Relaxed structures: MgSnO3

In MgSnO3, every Sn atom was replaced by Si or Ge. Each began in the structure of MgSnO3, and the atoms and the lattice relaxed within its symmetry.

MgGeO3 (R-3), held on the lattice of MgSnO3, relaxed in PBE:
{"group": "R-3", "cell": {"a": 5.329, "c": 14.285}, "sites": [["Ge", "6c", 0, 0, 0.1553], ["Mg", "6c", 0, 0, 0.3644], ["O", "18f", 0.0184, 0.3807, 0.4244]]}
